Relaxed structures: Ca3MgCu2

Biaxial strain was applied to Ca3MgCu2 in the (100) plane. Positive strain is tensile. Indices refer to the conventional cell of the ordered crystal (P4/mmm). The atoms and the rest of the lattice relaxed, so that the only stress is the imposed one.

Ca3MgCu2 (P4/mmm), relaxed in PBEsol (our DFT code):
{"group": "P4/mmm", "cell": {"a": 3.52, "c": 11.706}, "sites": [["Ca", "1a", 0, 0, 0], ["Ca", "2g", 0, 0, 0.2944], ["Cu", "2h", 0.5, 0.5, 0.1496], ["Mg", "1d", 0.5, 0.5, 0.5]]}

Ca3MgCu2 (P4/mmm), relaxed in LDA (VASP):
{"group": "P4/mmm", "cell": {"a": 3.461, "c": 11.505}, "sites": [["Ca", "1a", 0, 0, 0], ["Ca", "2g", 0, 0, 0.294], ["Cu", "2h", 0.5, 0.5, 0.1494], ["Mg", "1d", 0.5, 0.5, 0.5]]}

Ca3MgCu2 (P4/mmm), relaxed in BEEF-vdW (VASP):
{"group": "P4/mmm", "cell": {"a": 3.63, "c": 11.903}, "sites": [["Ca", "1a", 0, 0, 0], ["Ca", "2g", 0, 0, 0.3007], ["Cu", "2h", 0.5, 0.5, 0.153], ["Mg", "1d", 0.5, 0.5, 0.5]]}

Ca3MgCu2 (P4/mmm), relaxed in r2SCAN+D3(BJ) (our DFT code):
{"group": "P4/mmm", "cell": {"a": 3.524, "c": 11.746}, "sites": [["Ca", "1a", 0, 0, 0], ["Ca", "2g", 0, 0, 0.2953], ["Cu", "2h", 0.5, 0.5, 0.1502], ["Mg", "1d", 0.5, 0.5, 0.5]]}

Ca3MgCu2 (P4/mmm), relaxed in HSE06 (our DFT code):
{"group": "P4/mmm", "cell": {"a": 3.621, "c": 12.04}, "sites": [["Ca", "1a", 0, 0, 0], ["Ca", "2g", 0, 0, 0.2999], ["Cu", "2h", 0.5, 0.5, 0.1528], ["Mg", "1d", 0.5, 0.5, 0.5]]}

Ca3MgCu2 (P4/mmm), -1% biaxial strain in the (100) plane, relaxed in r2SCAN (our DFT code):
{"group": "Pmmm", "cell": {"a": 3.522, "b": 3.586, "c": 11.766}, "sites": [["Ca", "1a", 0, 0, 0], ["Ca", "2q", 0, 0, 0.2954], ["Cu", "2t", 0.5, 0.5, 0.1506], ["Mg", "1h", 0.5, 0.5, 0.5]]}

Ca3MgCu2 (P4/mmm), -1% biaxial strain in the (100) plane, relaxed in PBEsol (our DFT code):
{"group": "Pmmm", "cell": {"a": 3.484, "b": 3.549, "c": 11.592}, "sites": [["Ca", "1a", 0, 0, 0], ["Ca", "2q", 0, 0, 0.2954], ["Cu", "2t", 0.5, 0.5, 0.1501], ["Mg", "1h", 0.5, 0.5, 0.5]]}

Ca3MgCu2 (P4/mmm), -1% biaxial strain in the (100) plane, relaxed in LDA (VASP):
{"group": "Pmmm", "cell": {"a": 3.427, "b": 3.491, "c": 11.392}, "sites": [["Ca", "1a", 0, 0, 0], ["Ca", "2q", 0, 0, 0.2951], ["Cu", "2t", 0.5, 0.5, 0.1499], ["Mg", "1h", 0.5, 0.5, 0.5]]}

Ca3MgCu2 (P4/mmm), -1% biaxial strain in the (100) plane, relaxed in BEEF-vdW (VASP):
{"group": "Pmmm", "cell": {"a": 3.594, "b": 3.661, "c": 11.787}, "sites": [["Ca", "1a", 0, 0, 0], ["Ca", "2q", 0, 0, 0.3018], ["Cu", "2t", 0.5, 0.5, 0.1538], ["Mg", "1h", 0.5, 0.5, 0.5]]}

Ca3MgCu2 (P4/mmm), -1% biaxial strain in the (100) plane, relaxed in r2SCAN+D3(BJ) (our DFT code):
{"group": "Pmmm", "cell": {"a": 3.489, "b": 3.555, "c": 11.624}, "sites": [["Ca", "1a", 0, 0, 0], ["Ca", "2q", 0, 0, 0.2964], ["Cu", "2t", 0.5, 0.5, 0.1507], ["Mg", "1h", 0.5, 0.5, 0.5]]}

Ca3MgCu2 (P4/mmm), -1% biaxial strain in the (100) plane, relaxed in HSE06 (our DFT code):
{"group": "Pmmm", "cell": {"a": 3.585, "b": 3.657, "c": 11.93}, "sites": [["Ca", "1a", 0, 0, 0], ["Ca", "2q", 0, 0, 0.3007], ["Cu", "2t", 0.5, 0.5, 0.1533], ["Mg", "1h", 0.5, 0.5, 0.5]]}

Ca3MgCu2 (P4/mmm), -0.5% biaxial strain in the (100) plane, relaxed in r2SCAN (our DFT code):
{"group": "Pmmm", "cell": {"a": 3.539, "b": 3.571, "c": 11.826}, "sites": [["Ca", "1a", 0, 0, 0], ["Ca", "2q", 0, 0, 0.2949], ["Cu", "2t", 0.5, 0.5, 0.1503], ["Mg", "1h", 0.5, 0.5, 0.5]]}

Ca3MgCu2 (P4/mmm), -0.5% biaxial strain in the (100) plane, relaxed in PBEsol (our DFT code):
{"group": "Pmmm", "cell": {"a": 3.502, "b": 3.534, "c": 11.65}, "sites": [["Ca", "1a", 0, 0, 0], ["Ca", "2q", 0, 0, 0.2949], ["Cu", "2t", 0.5, 0.5, 0.1499], ["Mg", "1h", 0.5, 0.5, 0.5]]}

Ca3MgCu2 (P4/mmm), -0.5% biaxial strain in the (100) plane, relaxed in LDA (VASP):
{"group": "Pmmm", "cell": {"a": 3.444, "b": 3.475, "c": 11.449}, "sites": [["Ca", "1a", 0, 0, 0], ["Ca", "2q", 0, 0, 0.2945], ["Cu", "2t", 0.5, 0.5, 0.1496], ["Mg", "1h", 0.5, 0.5, 0.5]]}

Ca3MgCu2 (P4/mmm), -0.5% biaxial strain in the (100) plane, relaxed in BEEF-vdW (VASP):
{"group": "Pmmm", "cell": {"a": 3.612, "b": 3.645, "c": 11.847}, "sites": [["Ca", "1a", 0, 0, 0], ["Ca", "2q", 0, 0, 0.3012], ["Cu", "2t", 0.5, 0.5, 0.1533], ["Mg", "1h", 0.5, 0.5, 0.5]]}

Ca3MgCu2 (P4/mmm), -0.5% biaxial strain in the (100) plane, relaxed in r2SCAN+D3(BJ) (our DFT code):
{"group": "Pmmm", "cell": {"a": 3.507, "b": 3.539, "c": 11.683}, "sites": [["Ca", "1a", 0, 0, 0], ["Ca", "2q", 0, 0, 0.2959], ["Cu", "2t", 0.5, 0.5, 0.1505], ["Mg", "1h", 0.5, 0.5, 0.5]]}

Ca3MgCu2 (P4/mmm), -0.5% biaxial strain in the (100) plane, relaxed in HSE06 (our DFT code):
{"group": "Pmmm", "cell": {"a": 3.603, "b": 3.636, "c": 11.991}, "sites": [["Ca", "1a", 0, 0, 0], ["Ca", "2q", 0, 0, 0.3003], ["Cu", "2t", 0.5, 0.5, 0.153], ["Mg", "1h", 0.5, 0.5, 0.5]]}

Ca3MgCu2 (P4/mmm), +0.5% biaxial strain in the (100) plane, relaxed in r2SCAN (our DFT code):
{"group": "Pmmm", "cell": {"a": 3.545, "b": 3.575, "c": 11.945}, "sites": [["Ca", "1a", 0, 0, 0], ["Ca", "2q", 0, 0, 0.2939], ["Cu", "2t", 0.5, 0.5, 0.1498], ["Mg", "1h", 0.5, 0.5, 0.5]]}

Ca3MgCu2 (P4/mmm), +0.5% biaxial strain in the (100) plane, relaxed in PBEsol (our DFT code):
{"group": "Pmmm", "cell": {"a": 3.507, "b": 3.537, "c": 11.768}, "sites": [["Ca", "1a", 0, 0, 0], ["Ca", "2q", 0, 0, 0.2938], ["Cu", "2t", 0.5, 0.5, 0.1493], ["Mg", "1h", 0.5, 0.5, 0.5]]}

Ca3MgCu2 (P4/mmm), +0.5% biaxial strain in the (100) plane, relaxed in LDA (VASP):
{"group": "Pmmm", "cell": {"a": 3.448, "b": 3.479, "c": 11.564}, "sites": [["Ca", "1a", 0, 0, 0], ["Ca", "2q", 0, 0, 0.2934], ["Cu", "2t", 0.5, 0.5, 0.1491], ["Mg", "1h", 0.5, 0.5, 0.5]]}

Ca3MgCu2 (P4/mmm), +0.5% biaxial strain in the (100) plane, relaxed in BEEF-vdW (VASP):
{"group": "Pmmm", "cell": {"a": 3.615, "b": 3.648, "c": 11.966}, "sites": [["Ca", "1a", 0, 0, 0], ["Ca", "2q", 0, 0, 0.3003], ["Cu", "2t", 0.5, 0.5, 0.1526], ["Mg", "1h", 0.5, 0.5, 0.5]]}

Ca3MgCu2 (P4/mmm), +0.5% biaxial strain in the (100) plane, relaxed in r2SCAN+D3(BJ) (our DFT code):
{"group": "Pmmm", "cell": {"a": 3.511, "b": 3.542, "c": 11.8}, "sites": [["Ca", "1a", 0, 0, 0], ["Ca", "2q", 0, 0, 0.2949], ["Cu", "2t", 0.5, 0.5, 0.1499], ["Mg", "1h", 0.5, 0.5, 0.5]]}

Ca3MgCu2 (P4/mmm), +0.5% biaxial strain in the (100) plane, relaxed in HSE06 (our DFT code):
{"group": "Pmmm", "cell": {"a": 3.607, "b": 3.639, "c": 12.111}, "sites": [["Ca", "1a", 0, 0, 0], ["Ca", "2q", 0, 0, 0.2993], ["Cu", "2t", 0.5, 0.5, 0.1524], ["Mg", "1h", 0.5, 0.5, 0.5]]}

Ca3MgCu2 (P4/mmm), +1% biaxial strain in the (100) plane, relaxed in r2SCAN (our DFT code):
{"group": "Pmmm", "cell": {"a": 3.533, "b": 3.593, "c": 12.004}, "sites": [["Ca", "1a", 0, 0, 0], ["Ca", "2q", 0, 0, 0.2933], ["Cu", "2t", 0.5, 0.5, 0.1495], ["Mg", "1h", 0.5, 0.5, 0.5]]}

Ca3MgCu2 (P4/mmm), +1% biaxial strain in the (100) plane, relaxed in PBEsol (our DFT code):
{"group": "Pmmm", "cell": {"a": 3.495, "b": 3.555, "c": 11.826}, "sites": [["Ca", "1a", 0, 0, 0], ["Ca", "2q", 0, 0, 0.2932], ["Cu", "2t", 0.5, 0.5, 0.149], ["Mg", "1h", 0.5, 0.5, 0.5]]}

Ca3MgCu2 (P4/mmm), +1% biaxial strain in the (100) plane, relaxed in LDA (VASP):
{"group": "Pmmm", "cell": {"a": 3.435, "b": 3.496, "c": 11.622}, "sites": [["Ca", "1a", 0, 0, 0], ["Ca", "2q", 0, 0, 0.2928], ["Cu", "2t", 0.5, 0.5, 0.1489], ["Mg", "1h", 0.5, 0.5, 0.5]]}

Ca3MgCu2 (P4/mmm), +1% biaxial strain in the (100) plane, relaxed in BEEF-vdW (VASP):
{"group": "Pmmm", "cell": {"a": 3.602, "b": 3.667, "c": 12.025}, "sites": [["Ca", "1a", 0, 0, 0], ["Ca", "2q", 0, 0, 0.2999], ["Cu", "2t", 0.5, 0.5, 0.1525], ["Mg", "1h", 0.5, 0.5, 0.5]]}

Ca3MgCu2 (P4/mmm), +1% biaxial strain in the (100) plane, relaxed in r2SCAN+D3(BJ) (our DFT code):
{"group": "Pmmm", "cell": {"a": 3.498, "b": 3.56, "c": 11.859}, "sites": [["Ca", "1a", 0, 0, 0], ["Ca", "2q", 0, 0, 0.2944], ["Cu", "2t", 0.5, 0.5, 0.1497], ["Mg", "1h", 0.5, 0.5, 0.5]]}

Ca3MgCu2 (P4/mmm), +1% biaxial strain in the (100) plane, relaxed in HSE06 (our DFT code):
{"group": "Pmmm", "cell": {"a": 3.594, "b": 3.658, "c": 12.171}, "sites": [["Ca", "1a", 0, 0, 0], ["Ca", "2q", 0, 0, 0.2988], ["Cu", "2t", 0.5, 0.5, 0.1521], ["Mg", "1h", 0.5, 0.5, 0.5]]}

Ca3MgCu2 (P4/mmm), +1% biaxial strain in the (100) plane, other dimensions held, relaxed in r2SCAN (our DFT code):
{"group": "Pmmm", "cell": {"a": 3.557, "b": 3.593, "c": 12.004}, "sites": [["Ca", "1a", 0, 0, 0], ["Ca", "2q", 0, 0, 0.2933], ["Cu", "2t", 0.5, 0.5, 0.1496], ["Mg", "1h", 0.5, 0.5, 0.5]]}

Ca3MgCu2 (P4/mmm), +1% biaxial strain in the (100) plane, other dimensions held, relaxed in PBEsol (our DFT code):
{"group": "Pmmm", "cell": {"a": 3.52, "b": 3.555, "c": 11.826}, "sites": [["Ca", "1a", 0, 0, 0], ["Ca", "2q", 0, 0, 0.2931], ["Cu", "2t", 0.5, 0.5, 0.149], ["Mg", "1h", 0.5, 0.5, 0.5]]}

Ca3MgCu2 (P4/mmm), +1% biaxial strain in the (100) plane, other dimensions held, relaxed in LDA (VASP):
{"group": "Pmmm", "cell": {"a": 3.461, "b": 3.496, "c": 11.622}, "sites": [["Ca", "1a", 0, 0, 0], ["Ca", "2q", 0, 0, 0.2927], ["Cu", "2t", 0.5, 0.5, 0.1488], ["Mg", "1h", 0.5, 0.5, 0.5]]}

Ca3MgCu2 (P4/mmm), +1% biaxial strain in the (100) plane, other dimensions held, relaxed in BEEF-vdW (VASP):
{"group": "Pmmm", "cell": {"a": 3.63, "b": 3.667, "c": 12.025}, "sites": [["Ca", "1a", 0, 0, 0], ["Ca", "2q", 0, 0, 0.2999], ["Cu", "2t", 0.5, 0.5, 0.1526], ["Mg", "1h", 0.5, 0.5, 0.5]]}

Ca3MgCu2 (P4/mmm), +1% biaxial strain in the (100) plane, other dimensions held, relaxed in r2SCAN+D3(BJ) (our DFT code):
{"group": "Pmmm", "cell": {"a": 3.525, "b": 3.56, "c": 11.859}, "sites": [["Ca", "1a", 0, 0, 0], ["Ca", "2q", 0, 0, 0.2943], ["Cu", "2t", 0.5, 0.5, 0.1497], ["Mg", "1h", 0.5, 0.5, 0.5]]}

Ca3MgCu2 (P4/mmm), +1% biaxial strain in the (100) plane, other dimensions held, relaxed in HSE06 (our DFT code):
{"group": "Pmmm", "cell": {"a": 3.621, "b": 3.658, "c": 12.171}, "sites": [["Ca", "1a", 0, 0, 0], ["Ca", "2q", 0, 0, 0.2988], ["Cu", "2t", 0.5, 0.5, 0.1522], ["Mg", "1h", 0.5, 0.5, 0.5]]}
